Tetragonal KSnI2Br from first principles

KSnI2Br was modelled from CsPbI2Br (P4/mmm) by replacing Cs by K, then replacing Pb by Sn.

The geometry is from PBEsol (GPAW, 550 eV cutoff) under symmetry constraints. Single-point runs followed with the hybrid HSE06 (VASP) and r2SCAN+rVV10 (VASP). Values from the machine-learned potential MACE-MPA-0+D3(BJ) follow a separate relaxation.

Computing times, on virtual CPUs of a shared server
Method | k-points | One run
PBEsol (GPAW) | 4×4×5 | 55 s on 2 CPUs
r2SCAN+rVV10 (VASP) | 4×4×5 | not given
HSE06 (VASP) | 3×3×3 | not given
MACE-MPA-0+D3(BJ) | n/a | under 1 s on 1 CPU
One run is the wall time to compute the 5-atom cell from scratch, at fixed geometry with those k-points, plus any analysis of its bands, orbitals and charges, which differs between methods.

A machine-learned potential finds that this structure, once disturbed, distorts and gains at least 55 meV per atom. Spin-orbit coupling is left out of the properties listed below, though the crystal holds I. The formation energy's elemental references include the Br2 molecule and the I2 molecule.

Property | Method and value
Band gap (eV) | PBEsol gives 0.00, HSE06 gives 0.33, r2SCAN+rVV10 gives 0.14
Formation energy (eV/atom) | PBEsol gives −1.092, MACE-MPA-0+D3(BJ) gives −1.227
Volume per atom (Å³) | PBEsol gives 43.08, MACE-MPA-0+D3(BJ) gives 43.50
Bulk modulus (GPa) | PBEsol gives 19, MACE-MPA-0+D3(BJ) gives 18
Highest TO phonon at Γ (cm⁻¹) | PBEsol gives 87, MACE-MPA-0+D3(BJ) gives 82

It has no band gap in PBEsol.

At 0 K, PBEsol finds it unstable, with imaginary vibration at the zone centre (down to 48i cm⁻¹).

The crystal is tetragonal (P4/mmm). Its primitive cell in extended XYZ format, in Å:
5
Lattice="6.1593 0 0 0 6.1593 0 0 0 5.6781" pbc="T T T"
Br 0 0 2.839
I 0 3.08 0
I 3.08 0 0
K 3.08 3.08 2.839
Sn 0 0 0

Sn has 2 Br at 2.84 and 4 I at 3.08 Å.